Relaxed structures: SnZnSe2

One point defect at a time was put into SnZnSe2: Sn-on-Se antisite (next to 3 Sn); Sn vacancy. The perfect cell has 28 atoms. Its lattice was held, and the atoms relaxed.

A neutral Sn-on-Se antisite (next to 3 Sn) in SnZnSe2 (R3m), 28-atom cell, relaxed in PBE+D3(BJ) (GPAW):
{"group": "R3", "cell": {"a": 10.51, "c": 23.426}, "sites": [["Se", "3a", 0, 0, 0.2471], ["Se", "9b", 0.041, 0.2336, 0.7071], ["Se", "9b", 0.0467, 0.2353, 0.9154], ["Se", "9b", 0.1424, 0.7165, 0.251], ["Se", "9b", 0.1452, 0.7102, 0.0416], ["Sn", "3a", 0, 0, 0.0171], ["Sn", "3a", 0, 0, 0.44], ["Sn", "9b", 0.046, 0.2301, 0.0977], ["Sn", "9b", 0.1404, 0.7111, 0.4354], ["Zn", "3a", 0, 0, 0.5571], ["Zn", "9b", 0.0486, 0.2387, 0.2153], ["Zn", "9b", 0.1398, 0.7148, 0.5507]]}

A neutral Sn vacancy in SnZnSe2 (R3m), 28-atom cell, relaxed in PBE+D3(BJ) (GPAW):
{"group": "R3", "cell": {"a": 10.51, "c": 23.426}, "sites": [["Se", "3a", 0, 0, 0.6118], ["Se", "3a", 0, 0, 0.8184], ["Se", "9b", 0.0424, 0.2361, 0.2786], ["Se", "9b", 0.0475, 0.2376, 0.4857], ["Se", "9b", 0.1406, 0.716, 0.8175], ["Se", "9b", 0.1426, 0.7139, 0.613], ["Sn", "9b", 0.0566, 0.2456, 0.6708], ["Sn", "9b", 0.1338, 0.7135, 0.0047], ["Zn", "3a", 0, 0, 0.1324], ["Zn", "9b", 0.0443, 0.2362, 0.7872], ["Zn", "9b", 0.1445, 0.7143, 0.1212]]}
